Ti2NbMoSi4 (Pmm2)

The starting structure is that of TiSi (Pmm2), with 1/4 of the Ti replaced by Nb and 1/4 of the Ti replaced by Mo in one ordered arrangement. Relaxed with PBE (GPAW) in place of PBE (VASP), this cell has proportions that differ by 3%, so its geometry is uncertain.

How was it computed?
PBE: plane-wave DFT (VASP), gave the structure
PET-OMAD-S: machine-learned potential, relaxed for itself
MS2: meta-GGA DFT (VASP), relaxed for itself

Computing times, on virtual CPUs of a shared server
Method | k-points | One run
PBE (VASP) | 12×5×9 | 3.4 min on 2 CPUs
MS2 (VASP) | 12×5×9 | 3.3 min on 2 CPUs
PET-OMAD-S | n/a | under 1 s on 1 CPU
One run is the wall time to compute the 8-atom cell from scratch, at fixed geometry with those k-points, plus any analysis of its bands, orbitals and charges, which differs between methods.

The density of states is a broadened average over interpolated bands, and can be 20% or more from the value at the Fermi level itself.

Where are the atoms?
The crystal is orthorhombic (Pmm2). Its primitive cell in extended XYZ format, in Å:
8
Lattice="3.232 0 0 0 7.9641 0 0 0 4.6889" pbc="T T T"
Si 0 5.974 2.806
Si 0 1.99 2.806
Si 1.616 2.042 0.561
Si 1.616 5.922 0.561
Ti 1.616 3.982 2.334
Ti 1.616 0 2.31
Nb 0 0 4.653
Mo 0 3.982 4.628

What does the calculation predict?
Method | Formation energy (eV/atom) | Volume per atom (Å³) | Bulk modulus (GPa) | Density of states at E_F (states/eV per atom)
PBE | −0.397 | 15.09 | n/a | 0.51
PET-OMAD-S | −0.487 | 14.66 | 161 | n/a
MS2 | −0.316 | 14.89 | n/a | 0.46

It has no band gap in PBE, and the states at the Fermi level are mainly Ti d, Mo d and Nb d.

What is known of its stability?
At 0 K, PET-OMAD-S finds it unstable, with imaginary vibration in a supercell of 64 atoms (down to 64i cm⁻¹).